Magnetic moments of Cr2PtP (C2)

The starting structure is that of Fe2NiP (I-4), with Fe replaced by Cr, and Ni replaced by Pt.

Method
VASP relaxed the atoms and the lattice in PBE, with PBE PAW potentials (P, Cr_pv, Pt), a 520 eV cutoff, Gaussian smearing of 0.1 eV and 6×6×6 k-points along the computed cell's own vectors. The spins are collinear and spin–orbit coupling is left out, so no moment has an orbital part. An atom's moment is the part within a sphere round it, so the atoms' moments needn't add up to the cell's. In a test, such moments on V to Ni lay typically 0.2 to 0.4 μB from measured ordered moments. In a test, a search of spin orders like the one below ended with antiparallel spins for three in four known antiferromagnets, and with parallel ones for seven in eight ferromagnets.

Computing times, on virtual CPUs of a shared Intel Xeon server
Method | k-points | Work | Runs | Total CPU time
PBE (VASP) | 6×6×6 | 1 cell of 16 atoms, relaxed | 14 | 42 h
A total includes any relaxation, mostly from another method's geometry, and further runs for band edges, spin states, other properties or references, whose cells and meshes can differ.

The PBE formation energy is against the pure elements, each relaxed by the same method, and has no fitted corrections. In a test on known compounds, such values lay typically 0.05 eV per atom from measured enthalpies, and over 0.18 in one case of ten. It doesn't show whether the crystal is stable against other compounds.

Structure
The crystal is monoclinic (C2). Its 16-atom cell in fractional coordinates:
a, b, c = 7.113, 7.113, 7.218 Å; α, β, γ = 97.44°, 94.12°, 142.71°
P 0.192 0.4531 0.655
P 0.463 0.7973 0.248
P 0.7981 0.537 0.345
P 0.5493 0.215 0.752
Cr 0.8377 0.6741 0.0201
Cr 0.3645 0.0194 0.4025
Cr 0.3238 0.3502 0.1702
Cr 0.18 0.1536 0.8298
Cr 0.6169 0.962 0.5975
Cr 0.654 0.8176 0.9799
Cr 0.9821 0.3719 0.3289
Cr 0.043 0.6532 0.6711
Pt 0.9401 0.9778 0.3824
Pt 0.017 0.3943 0.9511
Pt 0.4432 0.0659 0.0489
Pt 0.5953 0.5577 0.6176

Spin moments in μB, in the same order of atoms:
PBE: −0.03 0.00 0.03 0.00 −1.69 −1.63 1.92 −1.92 1.63 1.70 −1.46 1.46 0.01 0.03 −0.03 −0.01

Results
Property | Method and value
Net spin moment of the 16-atom cell | PBE gives 0.01 μB
Formation energy | PBE gives −0.306 eV/atom
Volume | PBE gives 13.12 Å³ per atom

In PBE the state given has antiparallel spins that cancel, and no gap or one of under 0.1 eV. Its spins started with sizes of 3 μB on some of the Cr. The crystal was first relaxed from a start with parallel spins, and two other patterns of signs were then tried at that geometry. The lower lay 10 meV per atom of Cr below the first state, so it was relaxed in its turn and is the one given. The first had parallel spins, with a net moment of 3.15 μB for this cell. An order that wasn't tried may lie lower. The relaxation kept the symmetry of the atoms and their starting spins. Any distortions of under 0.02 Å were then averaged out. The crystal started in the space group I-4 and ended in C2. That change may belong to this one state at 0 K, and need not be seen in a sample.